Computed properties of K2CdF6 (Fm-3m)

This crystal was derived from Cs2HgF6 (Fm-3m) by replacing Cs by Rb, then replacing Hg by Cd, then replacing Rb by K.

Method
Structure relaxed by r2SCAN in our DFT code. Relaxed separately: the hybrid HSE06 (our DFT code), PBEsol (our DFT code) and the machine-learned potential PET-MAD-S 1.6.

Computing times, on virtual CPUs of a shared AMD EPYC server
Method | k-points | One run
r2SCAN (our DFT code) | 6×6×6 | 19 s on 1 CPU
r2SCAN (VASP) | 6×6×6 | not given
PBEsol (our DFT code) | 6×6×6 | 21 s on 1 CPU
MGGAC (VASP) | 6×6×6 | not given
rSCAN (VASP) | 6×6×6 | not given
HSE06 (our DFT code) | 6×6×6 | 35 s on 4 CPUs
PET-MAD-S 1.6 | n/a | under 1 s on 1 CPU
One run is the wall time to compute the 9-atom cell from scratch, at fixed geometry with those k-points, plus any analysis of its bands, orbitals and charges, which differs between methods.

A machine-learned potential finds that this structure, once disturbed, distorts and gains at least 15 meV per atom. HSE06 tends to make a metal's bands too wide and its moments too large, so a GGA is often nearer to measurement. The density of states is a broadened average over interpolated bands, and can be 20% or more from the value at the Fermi level itself. A review of the runs doubts the band gap and density of states, as a missing or small moment may come from starting with too little spin, or none.

Structure
Cubic, Fm-3m (No. 225), with a = 8.263 Å
F 24e (0, 0, 0.247)
K 8c (1/4, 1/4, 1/4)
Cd 4a (0, 0, 0)

Properties
Property | Method and value
Formation energy (eV/atom) | r2SCAN gives −2.072, HSE06 gives −1.774, PBEsol gives −1.896, PET-MAD-S 1.6 gives −2.111
Volume per atom (Å³) | r2SCAN gives 15.67, HSE06 gives 16.77, PBEsol gives 15.95, PET-MAD-S 1.6 gives 15.80
Bulk modulus (GPa) | PBEsol gives 19, PET-MAD-S 1.6 gives 21
Density of states at E_F (states/eV per atom) | r2SCAN gives 0.87, HSE06 gives 0.81, PBEsol gives 0.89
Shear modulus (GPa) | PBEsol gives 4, PET-MAD-S 1.6 gives 11
Debye temperature from elasticity (K) | PBEsol gives 147, PET-MAD-S 1.6 gives 233
Highest phonon at Γ (cm⁻¹) | r2SCAN gives 484, HSE06 gives 481, PBEsol gives 473, PET-MAD-S 1.6 gives 495

It has no band gap in r2SCAN, and the states at the Fermi level are mainly F p. It has none in HSE06 either. Local-orbital LDA in the program SIESTA disagrees on the volume per atom, giving 13.83 Å³.

Stability
At 0 K, r2SCAN finds no imaginary vibration at the zone centre, though HSE06 finds it unstable, with imaginary vibration at the zone centre (down to 249i cm⁻¹).